Relaxed structures: In2Ga5AlSe8

In In2Ga5AlSe8, one Ga atom in 20 (site 5 of 5) was replaced by Si or Hg. All runs used one cell of 64 atoms, in which the atoms and the lattice relaxed.

In2Ga5AlSe8 (P3m1), relaxed in r2SCAN+D3(BJ):
{"group": "P3m1", "cell": {"a": 3.815, "c": 32.727}, "sites": [["Al", "1a", 0, 0, 0.4631], ["Ga", "1a", 0, 0, 0.0382], ["Ga", "1a", 0, 0, 0.539], ["Ga", "1b", "1/3", "2/3", 0.7091], ["Ga", "1b", "1/3", "2/3", 0.7834], ["Ga", "1c", "2/3", "1/3", 0.294], ["In", "1a", 0, 0, 0.9585], ["In", "1c", "2/3", "1/3", 0.2142], ["Se", "1a", 0, 0, 0.1722], ["Se", "1a", 0, 0, 0.3286], ["Se", "1a", 0, 0, 0.6746], ["Se", "1a", 0, 0, 0.8178], ["Se", "1b", "1/3", "2/3", 0.4295], ["Se", "1b", "1/3", "2/3", 0.5737], ["Se", "1c", "2/3", "1/3", 0.0728], ["Se", "1c", "2/3", "1/3", 0.9164]]}

In2Ga5AlSe8 (P3m1), relaxed in rVV10:
{"group": "P3m1", "cell": {"a": 3.904, "c": 32.592}, "sites": [["Al", "1a", 0, 0, 0.5377], ["Ga", "1a", 0, 0, 0.4606], ["Ga", "1a", 0, 0, 0.9613], ["Ga", "1b", "1/3", "2/3", 0.2157], ["Ga", "1b", "1/3", "2/3", 0.2918], ["Ga", "1c", "2/3", "1/3", 0.7048], ["In", "1a", 0, 0, 0.0428], ["In", "1c", "2/3", "1/3", 0.7864], ["Se", "1a", 0, 0, 0.1804], ["Se", "1a", 0, 0, 0.3272], ["Se", "1a", 0, 0, 0.6692], ["Se", "1a", 0, 0, 0.8292], ["Se", "1b", "1/3", "2/3", 0.4249], ["Se", "1b", "1/3", "2/3", 0.5717], ["Se", "1c", "2/3", "1/3", 0.0857], ["Se", "1c", "2/3", "1/3", 0.9256]]}

Si substituting for Ga (site 5 of 5) in In2Ga5AlSe8 (P3m1), 1 in 20, relaxed in r2SCAN+D3(BJ):
{"group": "P3m1", "cell": {"a": 7.633, "c": 32.618}, "sites": [["Al", "1a", 0, 0, 0.5349], ["Al", "3d", 0.504, 0.008, 0.5377], ["Ga", "1a", 0, 0, 0.9616], ["Ga", "1b", "1/3", "2/3", 0.7055], ["Ga", "1c", "2/3", "1/3", 0.2171], ["Ga", "1c", "2/3", "1/3", 0.2917], ["Ga", "3d", 0, 0.5, 0.9616], ["Ga", "3d", 0.1666, 0.3333, 0.2915], ["Ga", "3d", 0.1667, 0.3334, 0.2169], ["Ga", "3d", 0.3331, 0.1666, 0.7051], ["Ga", "3d", 0.5069, 0.0138, 0.4622], ["In", "1a", 0, 0, 0.0416], ["In", "1b", "1/3", "2/3", 0.7854], ["In", "3d", 0, 0.5, 0.0416], ["In", "3d", 0.3332, 0.1666, 0.7852], ["Se", "1a", 0, 0, 0.1826], ["Se", "1a", 0, 0, 0.3261], ["Se", "1a", 0, 0, 0.6703], ["Se", "1a", 0, 0, 0.8275], ["Se", "1b", "1/3", "2/3", 0.0839], ["Se", "1b", "1/3", "2/3", 0.9269], ["Se", "1c", "2/3", "1/3", 0.4235], ["Se", "1c", "2/3", "1/3", 0.5735], ["Se", "3d", 0.0007, 0.5003, 0.3262], ["Se", "3d", 0.0007, 0.5004, 0.6705], ["Se", "3d", 0.1622, 0.3245, 0.4283], ["Se", "3d", 0.1656, 0.3312, 0.5685], ["Se", "3d", 0.3333, 0.1667, 0.9269], ["Se", "3d", 0.3333, 0.1667, 0.0838], ["Se", "3d", 0.5001, 0.0002, 0.1826], ["Se", "3d", 0.5002, 0.0004, 0.8275], ["Si", "1a", 0, 0, 0.4592]]}

Si substituting for Ga (site 5 of 5) in In2Ga5AlSe8 (P3m1), 1 in 20, relaxed in rVV10:
{"group": "P3m1", "cell": {"a": 7.819, "c": 32.457}, "sites": [["Al", "1a", 0, 0, 0.5357], ["Al", "3d", 0.5029, 0.0058, 0.5389], ["Ga", "1a", 0, 0, 0.9609], ["Ga", "1b", "1/3", "2/3", 0.7045], ["Ga", "1c", "2/3", "1/3", 0.216], ["Ga", "1c", "2/3", "1/3", 0.2926], ["Ga", "3d", 0.0001, 0.5, 0.9609], ["Ga", "3d", 0.1668, 0.3335, 0.2922], ["Ga", "3d", 0.1668, 0.3335, 0.2157], ["Ga", "3d", 0.3328, 0.1664, 0.7039], ["Ga", "3d", 0.5067, 0.0135, 0.4619], ["In", "1a", 0, 0, 0.0429], ["In", "1b", "1/3", "2/3", 0.7864], ["In", "3d", 0.3332, 0.1666, 0.786], ["In", "3d", 0.5, 0.0001, 0.0429], ["Se", "1a", 0, 0, 0.1806], ["Se", "1a", 0, 0, 0.3276], ["Se", "1a", 0, 0, 0.668], ["Se", "1a", 0, 0, 0.829], ["Se", "1b", "1/3", "2/3", 0.0859], ["Se", "1b", "1/3", "2/3", 0.9253], ["Se", "1c", "2/3", "1/3", 0.4222], ["Se", "1c", "2/3", "1/3", 0.5743], ["Se", "3d", 0.0008, 0.5004, 0.3281], ["Se", "3d", 0.0012, 0.5006, 0.6684], ["Se", "3d", 0.1612, 0.3225, 0.427], ["Se", "3d", 0.1651, 0.3302, 0.57], ["Se", "3d", 0.3332, 0.1666, 0.9253], ["Se", "3d", 0.3333, 0.1666, 0.0859], ["Se", "3d", 0.5002, 0.0004, 0.1806], ["Se", "3d", 0.5002, 0.0005, 0.829], ["Si", "1a", 0, 0, 0.4586]]}

Hg substituting for Ga (site 5 of 5) in In2Ga5AlSe8 (P3m1), 1 in 20, spin-polarized, relaxed in r2SCAN+D3(BJ):
{"group": "P3m1", "cell": {"a": 7.66, "c": 32.419}, "sites": [["Al", "1a", 0, 0, 0.5422], ["Al", "3d", 0.005, 0.5025, 0.5346], ["Ga", "1a", 0, 0, 0.962], ["Ga", "1b", "1/3", "2/3", 0.7046], ["Ga", "1c", "2/3", "1/3", 0.2176], ["Ga", "1c", "2/3", "1/3", 0.2927], ["Ga", "3d", 0, 0.5, 0.962], ["Ga", "3d", 0.0124, 0.5062, 0.4574], ["Ga", "3d", 0.1666, 0.3332, 0.2928], ["Ga", "3d", 0.1667, 0.3334, 0.2177], ["Ga", "3d", 0.3337, 0.1668, 0.7049], ["Hg", "1a", 0, 0, 0.4669], ["In", "1a", 0, 0, 0.0425], ["In", "1b", "1/3", "2/3", 0.7851], ["In", "3d", 0, 0.5, 0.0425], ["In", "3d", 0.3333, 0.1666, 0.7854], ["Se", "1a", 0, 0, 0.1832], ["Se", "1a", 0, 0, 0.327], ["Se", "1a", 0, 0, 0.6703], ["Se", "1a", 0, 0, 0.8276], ["Se", "1b", "1/3", "2/3", 0.0847], ["Se", "1b", "1/3", "2/3", 0.9273], ["Se", "1c", "2/3", "1/3", 0.4275], ["Se", "1c", "2/3", "1/3", 0.5664], ["Se", "3d", 0, 0.5, 0.1831], ["Se", "3d", 0.0003, 0.5002, 0.8275], ["Se", "3d", 0.1702, 0.3404, 0.5715], ["Se", "3d", 0.1706, 0.3413, 0.4225], ["Se", "3d", 0.3333, 0.1667, 0.0847], ["Se", "3d", 0.3333, 0.1667, 0.9273], ["Se", "3d", 0.5001, 0.0002, 0.3269], ["Se", "3d", 0.5003, 0.0006, 0.6701]]}

Hg substituting for Ga (site 5 of 5) in In2Ga5AlSe8 (P3m1), 1 in 20, spin-polarized, relaxed in rVV10:
{"group": "P3m1", "cell": {"a": 7.838, "c": 32.355}, "sites": [["Al", "1a", 0, 0, 0.5437], ["Al", "3d", 0.0041, 0.502, 0.5359], ["Ga", "1a", 0, 0, 0.9612], ["Ga", "1b", "1/3", "2/3", 0.7037], ["Ga", "1c", "2/3", "1/3", 0.2161], ["Ga", "1c", "2/3", "1/3", 0.293], ["Ga", "3d", 0, 0.5, 0.9612], ["Ga", "3d", 0.012, 0.506, 0.4574], ["Ga", "3d", 0.1666, 0.3331, 0.2931], ["Ga", "3d", 0.1667, 0.3334, 0.2162], ["Ga", "3d", 0.3339, 0.1669, 0.7041], ["Hg", "1a", 0, 0, 0.467], ["In", "1a", 0, 0, 0.0434], ["In", "1b", "1/3", "2/3", 0.7859], ["In", "3d", 0, 0.5, 0.0434], ["In", "3d", 0.3333, 0.1666, 0.7863], ["Se", "1a", 0, 0, 0.1808], ["Se", "1a", 0, 0, 0.3282], ["Se", "1a", 0, 0, 0.6687], ["Se", "1a", 0, 0, 0.8292], ["Se", "1b", "1/3", "2/3", 0.0864], ["Se", "1b", "1/3", "2/3", 0.9256], ["Se", "1c", "2/3", "1/3", 0.4263], ["Se", "1c", "2/3", "1/3", 0.5685], ["Se", "3d", 0.0001, 0.5, 0.1808], ["Se", "3d", 0.0004, 0.5002, 0.8291], ["Se", "3d", 0.1704, 0.3408, 0.5733], ["Se", "3d", 0.1709, 0.3418, 0.4217], ["Se", "3d", 0.3333, 0.1667, 0.0863], ["Se", "3d", 0.3334, 0.1667, 0.9256], ["Se", "3d", 0.5001, 0.0002, 0.3281], ["Se", "3d", 0.5003, 0.0007, 0.6683]]}
